Relaxed structures: MgZn3S4

One point defect at a time was put into MgZn3S4: S vacancy (site 8 of 8); Zn vacancy (site 5 of 6). The perfect cell has 48 atoms. Its lattice was held, and the atoms relaxed.

MgZn3S4 (P3m1), relaxed in PBEsol:
{"group": "P3m1", "cell": {"a": 3.831, "c": 25.177}, "sites": [["Mg", "1b", "1/3", "2/3", 0.245], ["Mg", "1c", "2/3", "1/3", 0.379], ["S", "1a", 0, 0, 0.4152], ["S", "1a", 0, 0, 0.9034], ["S", "1b", "1/3", "2/3", 0.1477], ["S", "1b", "1/3", "2/3", 0.5371], ["S", "1b", "1/3", "2/3", 0.7814], ["S", "1c", "2/3", "1/3", 0.0253], ["S", "1c", "2/3", "1/3", 0.2819], ["S", "1c", "2/3", "1/3", 0.6591], ["Zn", "1a", 0, 0, 0.5073], ["Zn", "1a", 0, 0, 0.9955], ["Zn", "1b", "1/3", "2/3", 0.6292], ["Zn", "1b", "1/3", "2/3", 0.8736], ["Zn", "1c", "2/3", "1/3", 0.1173], ["Zn", "1c", "2/3", "1/3", 0.7514]]}

A neutral S vacancy (site 8 of 8) in MgZn3S4 (P3m1), 48-atom cell, relaxed in PBEsol:
47
Lattice="5.746 3.3174 0 -5.746 3.3174 0 0 0 25.1768" pbc="T T T"
Zn -2.015 3.217 0.061
Zn 1.803 3.235 0.064
Zn -0.181 6.484 0.609
S 1.992 3.287 2.39
S -1.928 3.4 2.387
Zn -1.381 5.815 2.81
Zn 0.003 2.543 3.212
Zn 2.088 5.428 3.163
S 3.954 2.297 5.256
S -3.785 2.273 5.44
S 0.062 2.256 5.463
Zn 2.061 1.203 6.116
Zn -1.861 1.112 6.182
Zn 0.021 4.507 6.2
S -1.87 1.138 8.507
S 1.979 1.153 8.466
S 0.041 4.467 8.518
Zn 0.057 2.242 9.263
Zn 3.871 2.249 9.294
Zn -3.782 2.263 9.267
S -3.802 2.237 11.594
S 0.032 2.23 11.591
S 3.857 2.233 11.612
Zn 0.029 0.021 12.378
Zn -1.885 3.333 12.377
Zn 1.939 3.342 12.377
S -5.741 3.318 14.699
S -1.906 3.316 14.699
S 1.918 3.323 14.699
Mg -1.912 1.104 15.645
Mg -3.825 4.424 15.632
Mg 0.002 4.425 15.647
S -3.879 4.38 18.084
S -0.051 4.384 18.102
S 3.784 4.376 18.1
Mg -0.046 2.166 19.049
Mg -1.975 5.48 19.063
Mg 1.868 5.489 19.051
S -0.086 2.143 21.511
S -2.042 5.43 21.528
S 1.839 5.449 21.514
Zn 3.764 4.327 22.29
Zn -0.093 4.371 22.281
Zn -3.967 4.318 22.357
S 3.772 4.302 24.608
S -0.107 4.38 24.596
S -4.029 4.279 24.696

A neutral Zn vacancy (site 5 of 6) in MgZn3S4 (P3m1), 48-atom cell, spin-polarized, relaxed in PBEsol:
{"group": "P31m", "cell": {"a": 6.635, "c": 25.177}, "sites": [["Mg", "1a", 0, 0, 0.7541], ["Mg", "2b", "1/3", "2/3", 0.7542], ["Mg", "3c", 0, 0.6666, 0.6195], ["S", "1a", 0, 0, 0.2199], ["S", "1a", 0, 0, 0.458], ["S", "1a", 0, 0, 0.852], ["S", "2b", "1/3", "2/3", 0.22], ["S", "2b", "1/3", "2/3", 0.4624], ["S", "2b", "1/3", "2/3", 0.8521], ["S", "3c", 0, 0.3328, 0.5831], ["S", "3c", 0, 0.3334, 0.0975], ["S", "3c", 0, 0.6665, 0.7171], ["S", "3c", 0, 0.6667, 0.975], ["S", "3c", 0, 0.6675, 0.3427], ["Zn", "1a", 0, 0, 0.128], ["Zn", "2b", "1/3", "2/3", 0.1279], ["Zn", "2b", "1/3", "2/3", 0.3701], ["Zn", "3c", 0, 0.3253, 0.4903], ["Zn", "3c", 0, 0.3334, 0.0051], ["Zn", "3c", 0, 0.6667, 0.8827], ["Zn", "3c", 0, 0.667, 0.252]]}
